Relaxed structures: PdAu

Biaxial strain was applied to PdAu in the (10-10) plane. Positive strain is tensile. Indices refer to the conventional cell of the ordered crystal (R-3m). On the cubic axes of the simpler crystal in which Pd and Au aren't told apart, (10-10) is of the type {211}. The atoms and the rest of the lattice relaxed, so that the only stress is the imposed one.

PdAu (R-3m), -0.5% biaxial strain in the (10-10) plane, relaxed in PBEsol (VASP):
{"group": "C2/m", "cell": {"a": 4.909, "b": 2.803, "c": 4.844, "beta": 110.01}, "sites": [["Au", "2a", 0, 0, 0], ["Pd", "2d", 0, 0.5, 0.5]]}

PdAu (R-3m), -1% biaxial strain in the (10-10) plane, relaxed in PBEsol (VASP):
{"group": "C2/m", "cell": {"a": 4.94, "b": 2.789, "c": 4.833, "beta": 110.45}, "sites": [["Au", "2a", 0, 0, 0], ["Pd", "2d", 0, 0.5, 0.5]]}

PdAu (R-3m), -1.5% biaxial strain in the (10-10) plane, relaxed in PBEsol (VASP):
{"group": "C2/m", "cell": {"a": 4.972, "b": 2.775, "c": 4.823, "beta": 110.9}, "sites": [["Au", "2a", 0, 0, 0], ["Pd", "2d", 0, 0.5, 0.5]]}

PdAu (R-3m), -1.5% biaxial strain in the (10-10) plane, other dimensions held, relaxed in PBEsol (VASP):
{"group": "C2/m", "cell": {"a": 4.88, "b": 2.775, "c": 4.791, "beta": 109.85}, "sites": [["Au", "2a", 0, 0, 0], ["Pd", "2d", 0, 0.5, 0.5]]}
